Hexagonal Sn3Ge3P7N from first principles

This crystal was derived from Sn3Ge3N8 (P-6; itself made from Ge3N4 by substitution) by replacing 87.5% of the N by P in an ordered pattern.

The DFT code relaxed the cell in PBEsol, with the DFT code's soft PAW datasets, plane waves to 420 eV, Gaussian smearing of 0.1 eV. A copy was also relaxed with the machine-learned potential MACE-MPA-0.

Computing times, on virtual CPUs of a shared Intel Xeon (Granite Rapids) server
Method | k-points | One run
PBEsol | 4×4×9 | 2.5 min on 1 CPU
MACE-MPA-0 | n/a | under 1 s on 1 CPU
One run is the wall time to compute the 14-atom cell from scratch, at fixed geometry with those k-points, plus any analysis of its bands, orbitals and charges, which differs between methods.

An atom moved by 1.4 Å as the cell relaxed, so its bonds may not be those that it was built with. A machine-learned potential finds that this structure, once disturbed, distorts and gains at least 19 meV per atom. The density of states is a broadened average over interpolated bands, and can be 20% or more from the value at the Fermi level itself. The formation energy's elemental references include orthorhombic P.

Method | Formation energy (eV/atom) | Volume per atom (Å³) | Bulk modulus (GPa) | Density of states within 0.4 eV of E_F (states/eV per atom)
PBEsol | 0.107 | 25.00 | n/a | 0.10
MACE-MPA-0 | 0.066 | 26.76 | 29 | n/a

It has no band gap in PBEsol.

At 0 K, PBEsol finds it unstable, with imaginary vibration at the zone centre (down to 130i cm⁻¹). In PBEsol it is unstable against its elements.

The crystal is hexagonal (P-6). Its primitive cell in POSCAR format:
Sn3Ge3P7N
1.0
10.3371 0 0
-5.1685 8.9522 0
0 0 3.7828
P N Ge Sn
7 1 3 3
Direct
0.6667 0.3333 0.5
0.6396 0.9587 0.5
0.7092 0.7104 0
0.0012 0.2908 0
0.0413 0.6809 0.5
0.2896 0.9988 0
0.3191 0.3604 0.5
0.3333 0.6667 0
0.5407 0.7995 0
0.2589 0.4593 0
0.2005 0.7411 0
0.9317 0.4027 0.5
0.5973 0.529 0.5
0.471 0.0683 0.5